Relaxed structures: MgZnO2

In MgZnO2, one O atom in 16 (site 2 of 6) was replaced by H or N. All runs used one cell of 32 atoms, in which the atoms and the lattice relaxed.

MgZnO2 (Pm), relaxed in r2SCAN (VASP):
{"group": "Pm", "cell": {"a": 5.153, "b": 6.511, "c": 5.637, "beta": 90.0}, "sites": [["Mg", "1a", 0.4954, 0, 0.8362], ["Mg", "1b", 0, 0.5, 0.1646], ["Mg", "2c", 0.4972, 0.25, 0.3334], ["O", "1a", 0.386, 0, 0.1686], ["O", "1a", 0.8793, 0, 0.8338], ["O", "1b", 0.3821, 0.5, 0.1696], ["O", "1b", 0.8827, 0.5, 0.834], ["O", "2c", 0.3845, 0.2478, 0.6659], ["O", "2c", 0.8806, 0.2524, 0.3311], ["Zn", "1a", 0.0003, 0, 0.1686], ["Zn", "1b", 0.4953, 0.5, 0.8333], ["Zn", "2c", 0.9985, 0.2499, 0.6652]]}

MgZnO2 (Pm), relaxed in PBEsol (VASP):
{"group": "Pm", "cell": {"a": 5.158, "b": 6.517, "c": 5.643, "beta": 90.01}, "sites": [["Mg", "1a", 0.495, 0, 0.837], ["Mg", "1b", 0.0002, 0.5, 0.1633], ["Mg", "2c", 0.4972, 0.2501, 0.3341], ["O", "1a", 0.3853, 0, 0.1695], ["O", "1a", 0.8803, 0, 0.8339], ["O", "1b", 0.3831, 0.5, 0.1687], ["O", "1b", 0.8816, 0.5, 0.832], ["O", "2c", 0.3835, 0.2485, 0.6668], ["O", "2c", 0.8815, 0.2518, 0.3312], ["Zn", "1a", 0.001, 0, 0.1687], ["Zn", "1b", 0.4948, 0.5, 0.8333], ["Zn", "2c", 0.9984, 0.2498, 0.6648]]}

H substituting for O (site 2 of 6) in MgZnO2 (Pm), 1 in 16, relaxed in r2SCAN (VASP):
32
Lattice="-5.1817 0 -5.6705 5.1723 0 -5.6617 5.177 -6.5556 0.0044" pbc="T T T"
O 2.027 -3.278 -10.353
Zn -0.014 -0.009 -10.39
Mg 2.57 -4.927 -9.422
O 4.564 -4.906 -9.449
Mg 2.57 -1.628 -9.422
O 7.154 -4.921 -7.56
Zn -0.014 -1.63 -7.571
O 1.99 -4.934 -7.534
Zn 5.15 -4.921 -7.539
O 1.99 -1.621 -7.534
Zn 2.578 -3.278 -6.668
Mg 7.734 -6.541 -6.58
O -0.594 -3.278 -6.625
O 4.546 -3.278 -6.571
Mg -2.62 -0.015 -6.589
O -0.641 -0.007 -6.612
H 1.977 -3.278 -4.811
O 7.17 -6.554 -4.7
Zn 5.168 -6.547 -4.719
Mg -0.193 -3.278 -4.743
Mg 5.229 -3.278 -4.731
O -3.184 -0.002 -4.709
O 4.551 -4.876 -3.805
O 4.551 -1.68 -3.805
O -0.608 -1.65 -3.787
Mg 2.611 -5.01 -3.725
Mg 2.611 -1.546 -3.725
Zn 5.168 -4.926 -1.9
Zn -0.022 -1.635 -1.877
O 1.982 -1.634 -1.898
Zn 2.575 -3.278 -0.953
O 4.541 -6.548 -0.941

H substituting for O (site 2 of 6) in MgZnO2 (Pm), 1 in 16, relaxed in PBEsol (VASP):
32
Lattice="-5.1829 0 -5.6736 5.1723 0 -5.6638 5.1776 -6.5622 0.0049" pbc="T T T"
O 2.04 -3.281 -10.363
Zn -0.014 -0.01 -10.394
O 4.573 -4.915 -9.452
Mg 2.571 -4.932 -9.418
Mg 2.571 -1.631 -9.418
O 7.146 -4.921 -7.557
Zn -0.015 -1.628 -7.576
O 1.985 -4.933 -7.526
Zn 5.147 -4.924 -7.543
O 1.985 -1.629 -7.526
Zn 2.571 -3.281 -6.652
Mg 7.731 -6.546 -6.577
O -0.6 -3.281 -6.646
O 4.539 -3.281 -6.583
Mg -2.625 -0.017 -6.587
O -0.637 -0.007 -6.615
Mg -0.2 -3.281 -4.757
H 1.99 -3.281 -4.844
Zn 5.168 -6.552 -4.721
O 7.165 -6.559 -4.694
Mg 5.236 -3.281 -4.74
O -3.19 -0.004 -4.704
O 4.558 -4.883 -3.806
O 4.558 -1.679 -3.806
O -0.599 -1.647 -3.789
Mg 2.61 -5.013 -3.724
Mg 2.61 -1.549 -3.724
Zn 5.168 -4.934 -1.902
Zn -0.026 -1.638 -1.879
O 1.974 -1.642 -1.893
Zn 2.574 -3.281 -0.957
O 4.546 -6.556 -0.942

N substituting for O (site 2 of 6) in MgZnO2 (Pm), 1 in 16, spin-polarized, relaxed in r2SCAN (VASP):
32
Lattice="-5.111 0 -5.662 5.1363 0 -5.6849 5.1236 -6.5495 -0.0115" pbc="T T T"
O 1.975 -3.275 -10.404
Zn 0.018 -0.008 -10.394
Mg 2.562 -4.895 -9.474
O 4.547 -4.898 -9.484
Mg 2.562 -1.654 -9.474
O 1.997 -4.929 -7.606
Zn 5.127 -4.921 -7.582
O 7.113 -4.949 -7.554
Zn 0.011 -1.641 -7.57
O 1.997 -1.621 -7.606
Mg 2.545 -6.524 -6.595
O -0.582 -3.275 -6.611
Zn 2.547 -3.275 -6.626
O 4.556 -3.275 -6.65
O -0.598 -0.004 -6.616
Mg 2.545 -0.025 -6.595
N 2.071 -3.275 -4.75
Mg 5.104 -3.275 -4.757
Zn 5.129 -6.542 -4.732
O 7.111 -6.517 -4.733
Mg -0.027 -3.275 -4.736
O -3.137 -0.032 -4.71
O 4.517 -4.899 -3.801
O -0.589 -1.652 -3.799
O 4.517 -1.65 -3.801
Mg 2.539 -4.985 -3.743
Mg 2.539 -1.565 -3.743
Zn 5.122 -4.909 -1.908
Zn -0.009 -1.628 -1.897
O 1.977 -1.601 -1.869
O 4.513 -6.546 -0.954
Zn 2.519 -3.275 -0.964

N substituting for O (site 2 of 6) in MgZnO2 (Pm), 1 in 16, spin-polarized, relaxed in PBEsol (VASP):
32
Lattice="-5.1157 0 -5.6798 5.1276 0 -5.6906 5.1217 -6.5508 -0.0054" pbc="T T T"
O 1.953 -3.275 -10.432
Zn 0.011 -0.002 -10.418
Mg 2.548 -4.891 -9.491
O 4.542 -4.896 -9.5
Mg 2.548 -1.659 -9.491
O 1.985 -4.921 -7.616
Zn 5.112 -4.924 -7.6
O 7.093 -4.945 -7.552
Zn 0.004 -1.64 -7.589
O 1.985 -1.63 -7.616
O 4.527 -3.275 -6.672
Mg 2.532 -6.522 -6.6
O -0.6 -3.275 -6.644
Zn 2.521 -3.275 -6.616
O -0.599 -0.004 -6.63
Mg 2.532 -0.028 -6.6
Mg -0.005 -3.275 -4.768
N 2.086 -3.275 -4.755
Mg 5.079 -3.275 -4.766
Zn 5.126 -6.549 -4.738
O 7.102 -6.522 -4.727
O -3.141 -0.029 -4.716
O 4.523 -4.913 -3.799
O -0.585 -1.655 -3.809
O 4.523 -1.638 -3.799
Mg 2.536 -4.976 -3.741
Mg 2.536 -1.574 -3.741
Zn 5.12 -4.91 -1.909
Zn -0.016 -1.627 -1.909
O 1.965 -1.605 -1.861
Zn 2.511 -3.275 -0.96
O 4.517 -6.547 -0.95
